Relaxed structures: PbSiP2

In PbSiP2 at 2 GPa, every P atom was replaced by Sb or Bi. Each began in the structure of PbSiP2, and the atoms and the lattice relaxed at 2 GPa within its symmetry.

PbSiP2 (R3m), at 2 GPa, relaxed in rVV10:
{"group": "R3m", "cell": {"a": 3.751, "c": 24.839}, "sites": [["P", "3a", 0, 0, 0.5161], ["P", "3a", 0, 0, 0.9758], ["Pb", "3a", 0, 0, 0.3711], ["Si", "3a", 0, 0, 0.8871]]}

PbSiSb2 (R3m), at 2 GPa, relaxed in rVV10:
{"group": "R3m", "cell": {"a": 3.772, "c": 29.506}, "sites": [["Pb", "3a", 0, 0, 0.6044], ["Sb", "3a", 0, 0, 0.0302], ["Sb", "3a", 0, 0, 0.497], ["Si", "3a", 0, 0, 0.1183]]}

PbSiBi2 (R3m), at 2 GPa, relaxed in rVV10:
{"group": "R3m", "cell": {"a": 3.411, "c": 34.889}, "sites": [["Bi", "3a", 0, 0, 0.0255], ["Bi", "3a", 0, 0, 0.5093], ["Pb", "3a", 0, 0, 0.6062], ["Si", "3a", 0, 0, 0.1091]]}
